Relaxed structures from a DFT study of B on Se's site in ZnSe (F-43m)

They can include metastable forms and reference structures, such as a clean host or a free molecule. Learned potentials proposed many of the starting structures, and made any amorphous part.

A periodic cell (BSe63Zn64, charge +1), relaxed in r2SCAN:
128
Lattice="-11.333 0 11.333 0 11.333 11.333 -11.333 11.333 0" pbc="T T T"
Zn -2.87 5.686 2.838
Zn -11.331 8.517 2.833
Zn -5.679 8.506 2.847
Zn -0.309 3.134 3.145
Se -4.247 4.237 4.25
Se -9.887 9.935 4.234
Se -7.081 7.07 4.252
Se -12.757 12.695 4.261
Zn -5.666 5.661 5.667
Zn -14.164 8.5 5.664
Zn -8.484 8.505 5.656
Zn -2.834 8.486 5.667
Zn -11.286 11.299 5.696
Zn -5.648 11.31 5.686
Zn -8.47 14.149 5.716
Zn -14.182 14.164 5.682
Zn -11.337 17.02 5.703
Se -7.085 4.239 7.084
Se -9.919 7.092 7.069
Se -4.251 7.068 7.083
Se -12.75 9.915 7.087
Se -7.082 9.908 7.091
Se -15.583 12.734 7.082
Se -9.914 12.751 7.098
Se -12.748 15.569 7.081
Zn -5.651 2.83 8.48
Zn -8.499 5.692 8.46
Zn -2.834 5.663 8.498
Zn -17.004 8.498 8.504
Zn -11.33 8.502 8.502
Zn -5.666 8.489 8.498
Zn -0.015 8.507 8.513
Zn -14.159 11.333 8.513
Zn -8.494 11.329 8.51
Zn -2.85 11.31 8.484
Zn -11.332 14.169 8.517
Zn -5.668 14.166 8.504
Zn -8.505 17.009 8.521
Se -9.954 4.258 9.892
Se -12.752 7.08 9.916
Se -7.087 7.065 9.917
Se -15.583 9.914 9.92
Se -9.919 9.913 9.92
Se -4.257 9.91 9.916
Se -18.405 12.699 9.906
Se -12.748 12.749 9.921
Se -7.087 12.753 9.919
Se -15.585 15.571 9.916
Se -9.918 15.584 9.922
Se -12.752 18.405 9.916
Zn -8.195 3.132 11.023
Zn -11.324 5.711 11.339
Zn -19.837 8.521 11.338
Zn -14.166 8.5 11.339
Zn -8.492 8.509 11.324
Zn -2.823 8.507 11.32
Zn -11.33 11.335 11.339
Zn -5.678 11.33 11.326
Zn -2.879 14.145 11.307
Zn -14.153 14.17 11.336
Zn -8.503 14.169 11.337
Zn -16.963 17.026 11.328
Zn -11.329 17.005 11.339
Zn -5.683 17.004 11.338
Zn -11.304 0.191 11.366
Zn -16.977 11.3 11.379
Se -12.77 4.256 12.713
Se -15.596 7.089 12.75
Se -12.748 9.911 12.75
Se -9.917 12.749 12.75
Se -12.728 21.271 12.723
Se -9.918 7.099 12.751
Se -18.438 9.94 12.78
Se -7.088 9.915 12.751
B -21.256 12.04 12.764
Se -15.568 12.746 12.753
Se -4.267 12.75 12.751
Se -18.395 15.588 12.786
Se -12.745 15.582 12.751
Se -7.089 15.585 12.752
Se -15.571 18.426 12.755
Se -9.917 18.423 12.752
Zn -2.861 11.3 14.122
Zn -19.863 11.523 14.147
Zn -8.51 5.713 14.161
Zn -11.345 8.507 14.178
Zn -5.671 8.505 14.165
Zn -14.157 11.327 14.176
Zn -8.507 11.336 14.164
Zn -16.952 14.142 14.193
Zn -11.33 14.168 14.164
Zn -5.685 14.171 14.167
Zn -14.15 17.005 14.164
Zn -8.507 17.005 14.163
Se -12.748 7.06 15.582
Se -15.577 9.906 15.587
Se -9.917 9.912 15.582
Se -7.088 12.747 15.582
Se -18.389 12.757 15.613
Se -12.746 12.751 15.582
Se -21.211 15.587 15.607
Se -15.572 15.593 15.586
Se -9.917 15.582 15.58
Se -18.417 18.414 15.586
Se -12.745 18.427 15.58
Se -15.586 21.249 15.584
Zn -8.506 8.503 17.001
Zn -11.342 11.327 16.991
Zn -5.681 11.332 16.992
Zn -14.162 14.165 16.998
Zn -8.502 14.171 16.985
Zn -16.994 17.002 17.005
Zn -11.33 17.004 16.984
Se -12.752 9.907 18.41
Se -9.917 12.748 18.402
Se -15.582 12.755 18.418
Se -18.414 15.599 18.432
Se -12.749 15.592 18.409
Se -21.248 18.423 18.43
Se -15.583 18.42 18.418
Se -18.42 21.249 18.419
Zn -8.547 11.301 19.811
Zn -11.357 14.141 19.788
Zn -14.169 17.001 19.827
Se -12.774 12.756 21.225
Se -15.591 15.595 21.249
Se -18.423 18.43 21.26
Se -21.279 21.271 21.271

A periodic cell (BSe26Zn27, charge +1), relaxed in r2SCAN:
54
Lattice="-8.4998 0 8.4998 0 8.4998 8.4998 -8.4998 8.4998 0" pbc="T T T"
Zn -2.843 2.851 0.023
Zn -5.629 5.654 0.068
Zn -2.815 0.047 2.838
Zn -5.656 2.819 2.84
Zn -8.432 5.649 2.869
Zn -2.844 5.686 2.855
Se -9.811 9.963 4.15
Se -4.232 4.218 4.256
Se -7.043 7.091 4.26
Zn -8.471 2.86 5.648
Zn -8.48 8.532 5.635
Zn -8.509 14.107 5.629
Zn -5.654 0.055 5.686
Zn -11.318 5.706 5.68
Zn -5.625 5.678 5.66
Zn -2.814 8.486 5.676
Zn -11.334 11.318 5.674
Se -7.108 4.303 7.077
Se -4.227 7.067 7.103
Se -9.942 7.168 7.072
Se -7.06 9.912 7.08
Se -9.901 12.698 7.089
Se -12.865 9.984 7.196
Zn -0.319 8.141 8.171
Zn -8.53 5.75 8.469
Zn -11.387 8.544 8.524
Zn -5.666 8.5 8.502
Zn -8.48 11.299 8.516
Zn -11.357 14.109 8.487
Zn -5.977 2.904 8.689
Se -9.906 4.283 9.891
Se -7.073 7.084 9.922
Se -9.921 9.916 9.933
Se -4.241 9.911 9.91
Se -7.071 12.722 9.926
Se -12.768 7.114 9.967
Se -12.776 12.71 9.956
Se -9.932 15.516 9.955
B -15.132 10.171 10.314
Zn -8.337 2.901 11.116
Zn -8.493 8.505 11.324
Zn -14.263 8.633 11.302
Zn -11.311 11.332 11.377
Zn -14.125 14.217 11.353
Se -15.513 12.704 12.722
Se -9.891 7.064 12.757
Se -12.701 9.902 12.789
Se -7.086 9.912 12.754
Se -9.908 12.774 12.768
Se -12.725 15.637 12.774
Zn -14.102 11.318 14.197
Se -9.906 9.946 15.584
Se -12.725 12.774 15.598
Se -15.541 15.511 15.554

A periodic cell (BSe26Zn27, charge +1), relaxed in r2SCAN:
54
Lattice="-8.4998 0 8.4998 0 8.4998 8.4998 -8.4998 8.4998 0" pbc="T T T"
Zn -11.202 8.56 2.848
Zn -3.08 5.821 3.069
Zn -5.493 8.204 3.124
Se -4.208 4.104 4.244
Se -7.12 6.965 4.32
Se -9.71 9.939 4.257
Zn -2.97 8.413 5.519
Zn -5.63 5.508 5.688
Zn -11.328 5.693 5.677
Zn -14.15 8.548 5.732
Zn -11.253 11.264 5.744
Zn -8.497 8.458 5.76
Zn -5.664 11.355 5.786
Zn -8.525 14.244 5.8
Se -4.287 7.021 7.046
Se -7.094 4.126 7.054
Se -7.061 9.878 7.139
Se -9.907 12.742 7.134
Se -9.909 7.025 7.18
Se -12.83 9.972 7.24
Zn -2.879 11.185 8.341
Zn -8.507 0.416 8.464
Zn -8.405 5.605 8.489
Zn -2.81 5.722 8.517
Zn -5.649 8.448 8.532
Zn -11.324 8.543 8.502
Zn -8.493 11.315 8.526
Zn -5.769 14.174 8.465
Zn -14.424 11.3 8.852
B -8.027 2.2 9.414
Se -9.494 3.608 9.663
Se -9.849 15.693 9.841
Se -7.072 7.024 9.949
Se -12.779 7.058 9.896
Se -9.921 9.906 9.945
Se -4.215 9.873 9.913
Se -7.089 12.741 9.923
Se -12.776 12.789 9.933
Zn -8.555 14.198 11.249
Zn -8.478 8.498 11.307
Zn -5.686 11.275 11.272
Zn -11.344 11.376 11.294
Zn -14.051 14.264 11.414
Zn -16.384 11.282 11.496
Se -9.899 7.024 12.705
Se -7.075 9.889 12.738
Se -12.856 9.974 12.688
Se -9.95 12.794 12.706
Se -12.662 15.7 12.806
Se -15.46 12.913 12.922
Zn -8.579 11.307 14.065
Se -10.086 9.845 15.297
Se -12.732 12.793 15.633
Se -15.635 15.719 15.668

A periodic cell (BSe26Zn27, atomic moments summing to 0.6 μB), relaxed in r2SCAN:
54
Lattice="-8.4998 0 8.4998 0 8.4998 8.4998 -8.4998 8.4998 0" pbc="T T T"
Zn -5.918 8.493 2.612
Zn -2.822 5.667 2.847
Zn -11.276 8.537 2.832
Se -9.788 9.993 4.128
Se -4.239 4.223 4.253
Se -7.088 7.041 4.256
Zn -8.494 8.531 5.613
Zn -11.333 5.675 5.661
Zn -5.644 5.665 5.675
Zn -14.157 8.539 5.71
Zn -11.326 11.327 5.671
Se -9.954 7.159 7.049
Se -7.121 4.278 7.089
Se -4.24 7.085 7.086
Se -7.073 9.916 7.067
Se -9.908 12.729 7.088
Se -12.871 9.996 7.204
Zn -8.541 5.746 8.459
Zn -2.832 5.673 8.492
Zn -11.395 8.532 8.506
Zn -5.663 8.517 8.501
Zn -8.49 11.313 8.509
Zn -16.76 8.519 8.707
Zn -6.044 2.894 8.796
Se -9.892 4.269 9.886
Se -12.753 7.053 9.92
Se -7.082 7.097 9.913
Se -9.936 9.917 9.922
Se -4.225 9.918 9.908
Se -12.786 12.749 9.927
Se -7.077 12.732 9.918
Se -9.886 15.566 9.932
B -15.539 9.809 9.952
Zn -8.185 2.899 11
Zn -8.498 8.517 11.327
Zn -5.665 11.317 11.328
Zn -5.631 5.728 11.357
Zn -11.397 11.302 11.355
Zn -8.515 14.125 11.362
Se -12.826 9.82 12.674
Se -15.55 12.758 12.726
Se -9.911 7.085 12.754
Se -7.088 9.918 12.764
Se -9.947 12.706 12.764
Se -12.717 15.648 12.77
Zn -14.132 11.3 14.116
Zn -8.505 5.674 14.163
Zn -11.331 8.539 14.165
Zn -8.532 11.306 14.207
Se -12.72 12.707 15.559
Se -15.551 15.557 15.598
Se -9.83 9.825 15.661
Zn -11.276 11.304 16.969
Zn -14.127 14.125 16.987

A periodic cell (BSe26Zn27, net moment 1 μB), relaxed in HSE06:
54
Lattice="-8.4998 0 8.4998 0 8.4998 8.4998 -8.4998 8.4998 0" pbc="T T T"
Zn -8.492 5.742 2.822
Zn -2.862 5.686 2.827
Zn -0.287 3.109 3.129
Se -7.028 7.12 4.223
Se -4.245 4.238 4.256
Se -9.941 9.871 4.285
Zn -5.679 5.672 5.664
Zn -8.445 8.464 5.675
Zn -2.831 8.468 5.668
Zn -11.378 11.334 5.718
Zn -5.629 11.295 5.694
Zn -8.492 14.193 5.708
Se -7.075 4.209 7.099
Se -9.905 7.07 7.076
Se -4.25 7.06 7.096
Se -12.779 9.87 7.113
Se -7.085 9.912 7.099
Se -9.918 12.741 7.092
Zn -8.339 0.277 8.519
Zn -14.153 5.687 8.5
Zn -8.463 5.673 8.474
Zn -11.321 8.472 8.513
Zn -5.661 8.495 8.499
Zn -8.495 11.347 8.52
Zn -2.855 11.299 8.466
Zn -11.327 14.173 8.53
Zn -14.325 11.161 8.576
B -15.308 9.553 9.695
Se -9.927 4.245 9.877
Se -12.758 7.094 9.929
Se -7.085 7.081 9.921
Se -9.916 9.914 9.916
Se -4.258 9.914 9.922
Se -12.8 12.683 9.883
Se -7.083 12.771 9.921
Se -9.855 15.649 9.851
Zn -14.223 8.724 11.226
Zn -5.641 5.662 11.29
Zn -8.504 8.513 11.337
Zn -2.828 8.468 11.276
Zn -11.347 11.345 11.335
Zn -5.681 11.348 11.33
Se -9.903 7.052 12.744
Se -7.078 9.913 12.748
Se -9.9 12.767 12.712
Se -12.736 15.567 12.724
Se -12.718 9.905 12.774
Se -15.54 12.749 12.776
Zn -8.514 11.353 14.15
Zn -11.314 14.16 14.144
Zn -14.165 16.972 14.143
Se -9.93 9.917 15.548
Se -12.738 12.76 15.577
Se -15.576 15.603 15.6

A periodic cell (BSe26Zn27, charge -1, net moment 2 μB), relaxed in HSE06:
54
Lattice="-8.4998 0 8.4998 0 8.4998 8.4998 -8.4998 8.4998 0" pbc="T T T"
Zn -5.668 2.85 2.83
Zn -8.488 5.756 2.83
Se -7.033 7.123 4.245
Se -9.884 9.9 4.238
Se -4.237 4.246 4.256
Zn -8.508 2.865 5.668
Zn -11.325 5.672 5.674
Zn -5.678 5.671 5.672
Zn -8.482 8.479 5.667
Zn -2.823 8.484 5.676
Zn -11.325 11.331 5.674
Se -7.059 4.209 7.114
Se -9.905 7.071 7.105
Se -4.246 7.067 7.102
Se -12.764 9.901 7.112
Se -7.073 9.921 7.092
Se -9.909 12.748 7.093
Zn -11.317 2.863 8.5
Zn -8.496 5.627 8.51
Zn -14.161 5.757 8.519
Zn -11.343 8.481 8.526
Zn -5.663 8.505 8.511
Zn -8.483 11.348 8.517
Zn -11.322 14.174 8.54
Zn -8.338 0.374 8.605
Zn -14.367 11.11 8.642
Se -7.074 7.064 9.925
B -15.557 9.828 9.94
Se -9.909 9.921 9.927
Se -4.241 9.921 9.923
Se -12.793 12.686 9.886
Se -7.075 12.778 9.924
Se -9.866 15.651 9.867
Se -9.861 4.19 9.959
Se -12.773 7.14 9.983
Zn -16.804 11.111 11.188
Zn -11.325 5.671 11.31
Zn -8.489 8.505 11.335
Zn -14.305 8.838 11.251
Zn -11.34 11.36 11.347
Zn -14.154 14.125 11.337
Zn -11.309 16.982 11.323
Se -9.9 7.067 12.749
Se -15.593 12.705 12.729
Se -9.896 12.784 12.731
Se -12.745 15.571 12.744
Se -12.707 9.93 12.796
Se -7.075 9.92 12.756
Zn -14.142 11.361 14.173
Zn -16.969 14.175 14.177
Zn -14.166 16.981 14.179
Se -9.937 9.937 15.557
Se -12.757 12.785 15.614
Se -15.615 15.636 15.615

A periodic cell (BSe26Zn27, charge -2, net moment 1 μB), relaxed in HSE06:
54
Lattice="-8.4998 0 8.4998 0 8.4998 8.4998 -8.4998 8.4998 0" pbc="T T T"
Zn -6.017 8.681 2.687
Zn -5.656 2.834 2.832
Zn -11.233 8.507 2.829
Se -9.83 9.975 4.19
Se -4.225 4.233 4.25
Se -7.097 7.042 4.277
Zn -8.523 8.505 5.631
Zn -11.325 5.662 5.671
Zn -5.657 5.664 5.664
Zn -14.134 8.504 5.71
Zn -11.331 11.265 5.666
Zn -8.499 14.16 5.664
Se -7.107 4.275 7.066
Se -9.942 7.111 7.095
Se -4.235 7.072 7.088
Se -7.078 9.909 7.082
Se -12.824 9.975 7.147
Se -9.928 12.73 7.082
Zn -11.228 2.818 8.508
Zn -14.122 5.684 8.499
Zn -8.534 5.67 8.495
Zn -11.423 8.509 8.506
Zn -5.649 8.505 8.501
Zn -8.502 11.332 8.504
Zn -11.334 14.159 8.541
Zn -16.651 8.666 8.65
Zn -6.116 2.752 8.755
Se -7.072 7.079 9.921
B -15.58 9.836 9.912
Se -9.936 9.909 9.917
Se -4.218 9.909 9.924
Se -12.81 12.716 9.876
Se -7.077 12.746 9.917
Se -9.871 15.59 9.868
Se -9.838 4.213 9.966
Se -12.786 7.096 9.967
Zn -16.539 11.24 11.093
Zn -11.323 5.662 11.283
Zn -8.504 8.504 11.334
Zn -11.418 11.322 11.333
Zn -14.116 14.172 11.347
Zn -8.532 14.182 11.337
Se -9.919 7.071 12.745
Se -12.787 9.852 12.73
Se -9.941 12.715 12.739
Se -12.706 15.612 12.749
Se -7.072 9.905 12.756
Se -15.54 12.772 12.773
Zn -14.117 11.324 14.149
Zn -11.326 8.548 14.165
Zn -8.527 11.321 14.192
Se -9.861 9.847 15.607
Se -12.703 12.714 15.607
Se -15.56 15.537 15.559

A periodic cell (BSe26Zn27, charge +1, net moment 2 μB), relaxed in HSE06:
54
Lattice="-8.4998 0 8.4998 0 8.4998 8.4998 -8.4998 8.4998 0" pbc="T T T"
Zn -2.839 2.851 0.041
Zn -5.657 5.661 0.041
Zn -2.844 0.042 2.842
Zn -5.666 2.833 2.834
Zn -8.455 5.661 2.846
Zn -2.835 5.665 2.837
Se -4.254 4.245 4.247
Se -7.06 7.114 4.228
Se -9.879 9.919 4.234
Zn -0.02 5.643 5.636
Zn -2.871 8.492 5.628
Zn -5.657 0.04 5.654
Zn -2.837 2.842 5.661
Zn -8.458 2.853 5.658
Zn -11.31 5.692 5.689
Zn -5.663 5.665 5.664
Zn -8.487 8.503 5.673
Zn -5.649 11.364 5.72
Se -7.061 4.22 7.123
Se -9.897 7.093 7.106
Se -4.257 7.084 7.081
Se -12.765 9.919 7.116
Se -7.076 9.921 7.085
Se -9.917 12.739 7.084
Zn -0.351 8.169 8.151
Zn -2.867 5.642 8.48
Zn -8.486 5.666 8.509
Zn -11.326 8.505 8.512
Zn -5.676 8.507 8.503
Zn -8.494 11.331 8.502
Zn -14.175 11.31 8.576
Se -9.874 4.224 9.935
Se -12.771 7.11 9.934
Se -7.076 7.084 9.925
Se -9.911 9.922 9.921
Se -4.254 9.914 9.916
Se -7.079 12.742 9.921
Se -9.937 15.553 9.946
Se -12.751 12.747 9.962
B -15.191 10.306 10.307
Zn -8.496 8.508 11.324
Zn -14.169 8.579 11.327
Zn -16.919 11.313 11.322
Zn -5.646 5.724 11.355
Zn -11.281 11.359 11.351
Se -9.917 7.083 12.743
Se -7.083 9.914 12.747
Se -12.754 9.971 12.75
Se -15.54 12.75 12.751
Se -9.888 12.772 12.772
Se -12.721 15.609 12.775
Se -9.951 9.952 15.545
Se -12.723 12.774 15.614
Se -15.557 15.557 15.562

A periodic cell (BSe26Zn27, net moment 3 μB), relaxed in HSE06:
54
Lattice="-8.4998 0 8.4998 0 8.4998 8.4998 -8.4998 8.4998 0" pbc="T T T"
Zn -8.5 5.678 2.833
Zn -11.331 8.502 2.836
Se -4.249 4.25 4.245
Se -7.076 7.106 4.226
Se -9.895 9.921 4.228
Zn -8.501 2.838 5.683
Zn -2.832 2.849 5.664
Zn -11.329 5.664 5.667
Zn -5.661 5.679 5.664
Zn -14.161 8.502 5.668
Zn -8.5 8.503 5.661
Se -7.064 4.225 7.105
Se -9.909 7.075 7.083
Se -4.245 7.089 7.083
Se -12.766 9.921 7.104
Se -7.079 9.915 7.08
Se -9.911 12.751 7.085
Zn -11.316 2.839 8.493
Zn -14.162 5.677 8.496
Zn -8.499 5.654 8.498
Zn -2.831 5.678 8.496
Zn -11.331 8.501 8.494
Zn -5.669 8.51 8.504
Zn -8.495 11.333 8.502
Zn -16.887 8.609 8.609
Zn -14.271 11.226 8.607
Se -9.892 4.221 9.932
Se -12.771 7.109 9.92
Se -7.08 7.075 9.914
B -15.581 9.932 9.915
Se -9.917 9.915 9.918
Se -4.24 9.916 9.913
Se -12.769 12.723 9.905
Se -7.08 12.748 9.916
Se -9.892 15.608 9.912
Zn -14.274 8.609 11.222
Zn -16.889 11.225 11.224
Zn -11.332 5.68 11.334
Zn -8.491 8.509 11.327
Zn -11.342 11.339 11.336
Zn -5.668 11.331 11.328
Zn -14.164 14.159 11.332
Se -12.775 9.902 12.718
Se -15.591 12.723 12.727
Se -9.908 12.743 12.748
Se -9.915 7.09 12.75
Se -7.083 9.917 12.755
Se -12.747 15.573 12.751
Zn -8.501 5.678 14.164
Zn -11.333 8.515 14.164
Zn -14.161 11.337 14.151
Se -9.885 9.897 15.613
Se -12.751 12.743 15.585
Se -15.585 15.606 15.605

A periodic cell (BSe26Zn27, net moment 1 μB), relaxed in DD-RSH-CAM:
54
Lattice="-8.4998 0 8.4998 0 8.4998 8.4998 -8.4998 8.4998 0" pbc="T T T"
Zn -2.855 5.676 2.824
Zn -8.476 5.757 2.804
Zn -0.268 3.086 3.116
Se -7.023 7.114 4.239
Se -4.239 4.229 4.255
Se -9.934 9.858 4.28
Zn -5.669 5.662 5.665
Zn -2.827 8.448 5.67
Zn -8.441 8.464 5.681
Zn -11.377 11.319 5.719
Zn -5.619 11.295 5.697
Zn -8.487 14.186 5.707
Se -7.082 4.215 7.085
Se -9.909 7.071 7.075
Se -4.25 7.059 7.098
Se -12.786 9.875 7.117
Se -7.079 9.921 7.1
Se -9.915 12.733 7.087
Zn -8.375 0.276 8.503
Zn -14.162 5.709 8.512
Zn -8.466 5.673 8.473
Zn -11.326 8.471 8.514
Zn -5.662 8.497 8.499
Zn -8.499 11.34 8.524
Zn -2.859 11.303 8.456
Zn -11.324 14.165 8.528
Zn -14.327 11.189 8.563
B -15.328 9.567 9.728
Se -9.864 15.653 9.843
Se -9.921 4.231 9.87
Se -7.086 7.081 9.92
Se -9.926 9.911 9.922
Se -4.258 9.923 9.914
Se -12.796 12.686 9.878
Se -7.075 12.764 9.914
Se -12.755 7.104 9.95
Zn -5.641 5.659 11.288
Zn -8.504 8.513 11.338
Zn -2.83 8.47 11.271
Zn -14.209 8.711 11.277
Zn -11.346 11.348 11.337
Zn -5.683 11.341 11.335
Se -9.899 7.051 12.741
Se -9.896 12.794 12.691
Se -12.732 15.562 12.72
Se -12.7 9.904 12.783
Se -7.086 9.913 12.759
Se -15.53 12.739 12.775
Zn -8.526 11.365 14.135
Zn -11.318 14.155 14.148
Zn -14.162 16.969 14.14
Se -9.935 9.923 15.531
Se -12.757 12.777 15.593
Se -15.589 15.615 15.597

A periodic cell (BSe26Zn27, charge -1, net moment 2 μB), relaxed in DD-RSH-CAM:
54
Lattice="-8.4998 0 8.4998 0 8.4998 8.4998 -8.4998 8.4998 0" pbc="T T T"
Zn -5.665 2.848 2.833
Zn -8.48 5.768 2.819
Zn -11.302 8.482 2.818
Se -9.882 9.901 4.241
Se -4.235 4.246 4.258
Se -7.026 7.118 4.257
Zn -8.519 2.869 5.65
Zn -11.325 5.677 5.674
Zn -5.674 5.662 5.678
Zn -8.483 8.474 5.671
Zn -2.822 8.476 5.677
Zn -11.324 11.324 5.674
Se -7.074 4.212 7.103
Se -9.91 7.075 7.113
Se -4.239 7.064 7.099
Se -12.767 9.904 7.108
Se -7.075 9.918 7.091
Se -9.911 12.748 7.093
Zn -11.319 2.863 8.498
Zn -8.497 5.632 8.512
Zn -14.169 5.768 8.53
Zn -11.353 8.482 8.532
Zn -5.657 8.505 8.505
Zn -8.484 11.347 8.515
Zn -11.325 14.164 8.547
Zn -8.343 0.351 8.569
Zn -14.37 11.125 8.611
Se -7.076 7.076 9.923
B -15.554 9.816 9.942
Se -9.91 9.919 9.925
Se -4.239 9.921 9.922
Se -12.8 12.679 9.886
Se -7.074 12.779 9.925
Se -9.865 15.657 9.851
Se -9.854 4.182 9.957
Se -12.775 7.144 10.001
Zn -16.803 11.125 11.22
Zn -11.32 5.66 11.306
Zn -8.494 8.505 11.342
Zn -14.298 8.815 11.292
Zn -11.34 11.356 11.345
Zn -14.156 14.129 11.33
Se -15.578 12.707 12.738
Se -9.9 12.805 12.715
Se -12.742 15.57 12.734
Se -9.905 7.064 12.754
Se -12.706 9.935 12.804
Se -7.075 9.921 12.758
Zn -14.135 11.361 14.189
Zn -16.969 14.165 14.175
Zn -14.163 16.977 14.175
Se -9.937 9.944 15.55
Se -12.758 12.805 15.624
Se -15.62 15.633 15.603

A periodic cell (BSe26Zn27, charge -2, net moment 1 μB), relaxed in DD-RSH-CAM:
54
Lattice="-8.4998 0 8.4998 0 8.4998 8.4998 -8.4998 8.4998 0" pbc="T T T"
Zn -6.016 8.672 2.694
Zn -5.655 2.833 2.832
Zn -11.226 8.512 2.828
Se -4.222 4.231 4.25
Se -9.823 9.991 4.182
Se -7.096 7.037 4.282
Zn -8.525 8.509 5.627
Zn -11.325 5.662 5.671
Zn -5.649 5.663 5.664
Zn -0.008 5.659 5.665
Zn -14.132 8.508 5.715
Zn -11.331 11.262 5.666
Se -7.105 4.281 7.06
Se -9.944 7.117 7.097
Se -4.233 7.073 7.089
Se -7.079 9.91 7.081
Se -9.931 12.728 7.082
Se -12.831 9.993 7.155
Zn -11.224 2.815 8.512
Zn -14.122 5.686 8.502
Zn -8.535 5.667 8.496
Zn -11.43 8.514 8.507
Zn -5.649 8.505 8.501
Zn -8.502 11.332 8.503
Zn -11.333 14.157 8.539
Zn -16.652 8.656 8.643
Zn -6.117 2.752 8.748
Se -7.073 7.078 9.921
B -15.58 9.831 9.911
Se -9.937 9.91 9.916
Se -4.217 9.91 9.924
Se -12.812 12.713 9.865
Se -7.077 12.747 9.917
Se -9.869 15.594 9.859
Se -9.835 4.21 9.977
Se -12.789 7.101 9.977
Zn -16.537 11.239 11.099
Zn -11.324 5.66 11.285
Zn -8.504 8.503 11.334
Zn -11.422 11.32 11.33
Zn -14.114 14.169 11.346
Zn -8.532 14.183 11.334
Se -9.921 7.072 12.743
Se -12.788 9.845 12.727
Se -9.942 12.713 12.736
Se -12.705 15.618 12.747
Se -7.071 9.905 12.756
Se -15.542 12.777 12.779
Zn -14.117 11.322 14.148
Zn -11.326 8.543 14.165
Zn -8.526 11.319 14.194
Se -9.861 9.84 15.609
Se -12.703 12.713 15.61
Se -15.561 15.531 15.553

A periodic cell (BSe26Zn27, charge +1, net moment 2 μB), relaxed in DD-RSH-CAM:
54
Lattice="-8.4998 0 8.4998 0 8.4998 8.4998 -8.4998 8.4998 0" pbc="T T T"
Zn -2.841 2.85 0.04
Zn -5.657 5.658 0.039
Zn -2.845 0.039 2.843
Zn -8.457 5.658 2.846
Zn -2.833 5.666 2.842
Se -4.254 4.245 4.247
Se -7.06 7.108 4.232
Se -9.886 9.919 4.239
Zn -0.014 5.645 5.638
Zn -2.869 8.498 5.63
Zn -5.657 0.037 5.652
Zn -2.834 2.845 5.664
Zn -8.46 2.852 5.656
Zn -11.31 5.691 5.689
Zn -5.659 5.666 5.667
Zn -8.485 8.503 5.674
Zn -5.65 11.362 5.716
Se -7.063 4.226 7.115
Se -9.896 7.095 7.106
Se -4.252 7.087 7.084
Se -12.76 9.919 7.109
Se -7.075 9.922 7.085
Se -9.914 12.746 7.087
Zn -0.336 8.185 8.166
Zn -2.865 5.644 8.487
Zn -8.485 5.667 8.511
Zn -11.326 8.505 8.513
Zn -5.676 8.505 8.502
Zn -14.167 11.318 8.546
Zn -8.496 11.331 8.501
Se -9.881 4.23 9.934
Se -12.766 7.104 9.933
Se -7.075 7.084 9.925
Se -9.911 9.923 9.922
Se -4.254 9.914 9.915
Se -7.08 12.742 9.92
Se -12.753 12.745 9.955
Se -9.931 15.559 9.95
B -15.2 10.296 10.299
Zn -14.161 8.55 11.335
Zn -8.497 8.506 11.324
Zn -16.949 11.32 11.331
Zn -5.667 11.331 11.333
Zn -11.285 11.356 11.349
Zn -5.647 5.718 11.354
Se -9.913 7.087 12.747
Se -7.084 9.914 12.747
Se -12.756 9.967 12.747
Se -15.547 12.749 12.749
Se -9.892 12.771 12.77
Se -12.724 15.605 12.773
Se -9.946 9.959 15.55
Se -12.725 12.773 15.61
Se -15.552 15.563 15.568

A periodic cell (BSe26Zn27, net moment 3 μB), relaxed in DD-RSH-CAM:
54
Lattice="-8.4998 0 8.4998 0 8.4998 8.4998 -8.4998 8.4998 0" pbc="T T T"
Zn -2.834 0.001 2.836
Zn -8.499 5.674 2.833
Se -4.248 4.252 4.247
Se -7.08 7.106 4.227
Se -9.896 9.92 4.229
Zn -8.5 2.837 5.68
Zn -2.832 2.846 5.665
Zn -11.329 5.663 5.667
Zn -5.664 5.678 5.664
Zn -14.161 8.502 5.665
Zn -8.5 8.503 5.664
Se -7.066 4.227 7.103
Se -9.909 7.075 7.083
Se -4.245 7.088 7.082
Se -12.765 9.919 7.102
Se -7.08 9.916 7.082
Se -9.913 12.752 7.084
Zn -11.319 2.837 8.495
Zn -14.163 5.674 8.496
Zn -8.497 5.656 8.5
Zn -2.831 5.678 8.499
Zn -11.328 8.501 8.495
Zn -5.667 8.508 8.503
Zn -8.496 11.334 8.5
Zn -16.894 8.599 8.602
Zn -14.26 11.234 8.597
Se -9.894 4.224 9.929
Se -12.769 7.109 9.916
Se -7.08 7.079 9.914
B -15.581 9.931 9.915
Se -9.914 9.916 9.917
Se -4.243 9.917 9.914
Se -12.767 12.726 9.907
Se -7.08 12.746 9.916
Se -9.893 15.608 9.915
Zn -14.267 8.601 11.229
Zn -16.899 11.233 11.234
Zn -11.332 5.679 11.331
Zn -8.493 8.507 11.328
Zn -11.339 11.338 11.335
Zn -5.666 11.332 11.33
Zn -14.165 14.16 11.331
Se -12.774 9.906 12.719
Se -15.589 12.726 12.728
Se -9.909 12.745 12.749
Se -9.916 7.089 12.751
Se -7.083 9.917 12.752
Se -12.747 15.572 12.751
Zn -8.498 5.678 14.164
Zn -11.333 8.516 14.164
Zn -14.162 11.336 14.154
Se -9.887 9.901 15.611
Se -12.75 12.744 15.584
Se -15.581 15.606 15.603
